Relaxed structures: CrN

A uniaxial stress strained CrN along [1-100]. Positive strain is tensile. The atoms and the rest of the lattice relaxed, so that the only stress is the imposed one.

CrN (P63/mmc), relaxed in r2SCAN (VASP):
{"group": "P6_3/mmc", "cell": {"a": 2.687, "c": 10.269}, "sites": [["Cr", "2a", 0, 0, 0], ["Cr", "2b", 0, 0, 0.25], ["N", "4f", "1/3", "2/3", 0.1263]]}

CrN (P63/mmc), -1% uniaxial strain along [1-100], relaxed in r2SCAN (VASP):
{"group": "Cmcm", "cell": {"a": 2.693, "b": 4.608, "c": 10.29}, "sites": [["Cr", "4a", 0, 0, 0], ["Cr", "4c", 0, 0.0007, 0.75], ["N", "8f", 0, 0.3343, 0.6264]]}

CrN (P63/mmc), -1% uniaxial strain along [1-100], relaxed in PBEsol (Quantum ESPRESSO):
{"group": "Cmcm", "cell": {"a": 2.661, "b": 4.553, "c": 10.256}, "sites": [["Cr", "4a", 0, 0, 0], ["Cr", "4c", 0, 0.0008, 0.75], ["N", "8f", 0, 0.3344, 0.6265]]}

CrN (P63/mmc), -2% uniaxial strain along [1-100], relaxed in r2SCAN (VASP):
{"group": "Cmcm", "cell": {"a": 2.699, "b": 4.561, "c": 10.311}, "sites": [["Cr", "4a", 0, 0, 0], ["Cr", "4c", 0, 0.0014, 0.75], ["N", "8f", 0, 0.3354, 0.6265]]}

CrN (P63/mmc), -2% uniaxial strain along [1-100], relaxed in PBEsol (Quantum ESPRESSO):
{"group": "Cmcm", "cell": {"a": 2.668, "b": 4.507, "c": 10.274}, "sites": [["Cr", "4a", 0, 0, 0], ["Cr", "4c", 0, 0.0015, 0.75], ["N", "8f", 0, 0.3355, 0.6266]]}

CrN (P63/mmc), -3% uniaxial strain along [1-100], relaxed in r2SCAN (VASP):
{"group": "Cmcm", "cell": {"a": 2.706, "b": 4.515, "c": 10.332}, "sites": [["Cr", "4a", 0, 0, 0], ["Cr", "4c", 0, 0.002, 0.75], ["N", "8f", 0, 0.3366, 0.6266]]}

CrN (P63/mmc), -3% uniaxial strain along [1-100], relaxed in PBEsol (Quantum ESPRESSO):
{"group": "Cmcm", "cell": {"a": 2.675, "b": 4.461, "c": 10.293}, "sites": [["Cr", "4a", 0, 0, 0], ["Cr", "4c", 0, 0.0021, 0.75], ["N", "8f", 0, 0.3367, 0.6267]]}

CrN (P63/mmc), -3% uniaxial strain along [1-100], other dimensions held, relaxed in r2SCAN (VASP):
{"group": "Cmcm", "cell": {"a": 2.687, "b": 4.515, "c": 10.269}, "sites": [["Cr", "4a", 0, 0, 0], ["Cr", "4c", 0, 0.0017, 0.75], ["N", "8f", 0, 0.3361, 0.6265]]}

CrN (P63/mmc), -3% uniaxial strain along [1-100], other dimensions held, relaxed in PBEsol (Quantum ESPRESSO):
{"group": "Cmcm", "cell": {"a": 2.655, "b": 4.461, "c": 10.237}, "sites": [["Cr", "4a", 0, 0, 0], ["Cr", "4c", 0, 0.0017, 0.75], ["N", "8f", 0, 0.3361, 0.6266]]}
